Orthorhombic Zr5Tl from first principles

This crystal was built from Zr5In (Cmmm) by replacing In by Tl, then relaxing it anew from a structure of space group Amm2.

VASP relaxed the cell in r2SCAN, with PBE PAW potentials (Zr_sv, Tl_d), a 450 eV cutoff, Gaussian smearing of 0.1 eV. That geometry also served for RPA@r2SCAN (VASP). A copy was also relaxed with PBEsol (VASP) and the machine-learned potential PET-OMat-S.

Computing times, on virtual CPUs of a shared Intel Xeon server
Method | k-points | One run
r2SCAN (VASP) | 11×7×11 | not given
r2SCAN (GPAW) | 11×7×11 | 14 min on 8 CPUs
PBEsol (VASP) | 11×7×11 | not given
r2SCAN-L (VASP) | 11×7×11 | not given
RPA@r2SCAN (VASP) | n/a | not given
PET-OMat-S | n/a | under 1 s on 1 CPU
One run is the wall time to compute the 6-atom cell from scratch, at fixed geometry with those k-points, plus any analysis of its bands, orbitals and charges, which differs between methods. The RPA's time for a cell covers about twenty starts of its program, on the primitive cell and several k-meshes, which count as one run.

The RPA's numerical error is about 5 meV per atom in a crystal with a clear gap and 15 in one without, or at times three times that, so it doesn't resolve smaller differences. The density of states is a broadened average over interpolated bands, and can be 20% or more from the value at the Fermi level itself.

Orthorhombic, Amm2 (No. 38), with a = 5.242 Å, b = 3.231 Å, c = 16.446 Å
Zr 2a (0, 0, 0.0006), 2a (0, 0, 0.6737), 2a (0, 0, 0.3387), 2b (1/2, 0, 0.8836), 2b (1/2, 0, 0.5529)
Tl 2b (1/2, 0, 0.2218)

Formation energy (eV/atom): r2SCAN gives −0.027, PBEsol gives −0.038, RPA@r2SCAN gives −0.021, PET-OMat-S gives −0.019
Volume per atom (Å³): r2SCAN gives 23.21, PBEsol gives 22.30, PET-OMat-S gives 23.18
Bulk modulus (GPa): PET-OMat-S gives 92
Density of states at E_F (states/eV per atom): r2SCAN gives 1.10, PBEsol gives 1.15

It has no band gap in r2SCAN, and the states at the Fermi level are mainly Zr d.

At 0 K, PET-OMat-S finds no imaginary vibration in a supercell of 48 atoms. In r2SCAN another structure, of space group Cmmm, lies 60 meV/atom lower. In RPA@r2SCAN (VASP), at the r2SCAN geometry, another structure, of space group Cmmm, lies 59 meV/atom lower.